Orthorhombic Ta2NbBiO10 from first principles

Ta2NbBiO10 was modelled from Ta2NbVO10 (Amm2; itself made from Ta2O5 by substitution) by replacing V by Bi.

The geometry is from PBE (420 eV cutoff) under symmetry constraints. Single-point runs followed with the hybrid PBE0 and r2SCAN+D3(BJ). Values from the machine-learned potential PET-MAD-S 1.6 follow a separate relaxation.

Computing times, on virtual CPUs of a shared Intel Xeon (Granite Rapids) server
Method | k-points | One run
PBE | 4×5×5 | 2 min on 1 CPU
r2SCAN+D3(BJ) | 4×5×5 | 1.9 min on 1 CPU
PBE0 | 2×3×3 | 6.1 min on 1 CPU
PET-MAD-S 1.6 | n/a | under 1 s on 1 CPU
One run is the wall time to compute the 14-atom cell from scratch, at fixed geometry with those k-points, plus any analysis of its bands, orbitals and charges, which differs between methods.

Spin-orbit coupling is left out of the properties listed below, though the crystal holds Bi.

Property | Method and value
Band gap (eV) | PBE gives 1.14, PBE0 gives 3.31, r2SCAN+D3(BJ) gives 1.51
Formation energy (eV/atom) | PBE gives −2.165
Volume per atom (Å³) | PBE gives 18.11, PET-MAD-S 1.6 gives 17.58
Harmonic-mean electron mass (m_e) | PBE gives 1.089, r2SCAN+D3(BJ) gives 1.149

In PBE the gap is indirect; the valence edge is mainly O p; the conduction edge is mainly O p and Bi s.

At 0 K, PET-MAD-S 1.6 finds almost no stiffness against one strain.

The crystal is orthorhombic, Amm2 (No. 38), with a = 7.254 Å, b = 7.238 Å, c = 9.660 Å. Its sites are O 2a (0, 0, 0.011), 4c (0.278, 0, 0.202), 4d (0, 0.211, 0.317), 2b (1/2, 0, 0.499), 4c (0.226, 0, 0.675), 4e (1/2, 0.280, 0.301); Bi 2a (0, 0, 0.797); Nb 2a (0, 0, 0.205); Ta 2b (1/2, 0, 0.698), 2b (1/2, 0, 0.301). Ta has 5 O at 1.87 to 2.03 Å; Nb has 5 O at 1.87 to 2.02 Å; Bi has 5 O at 2.02 to 2.10 Å.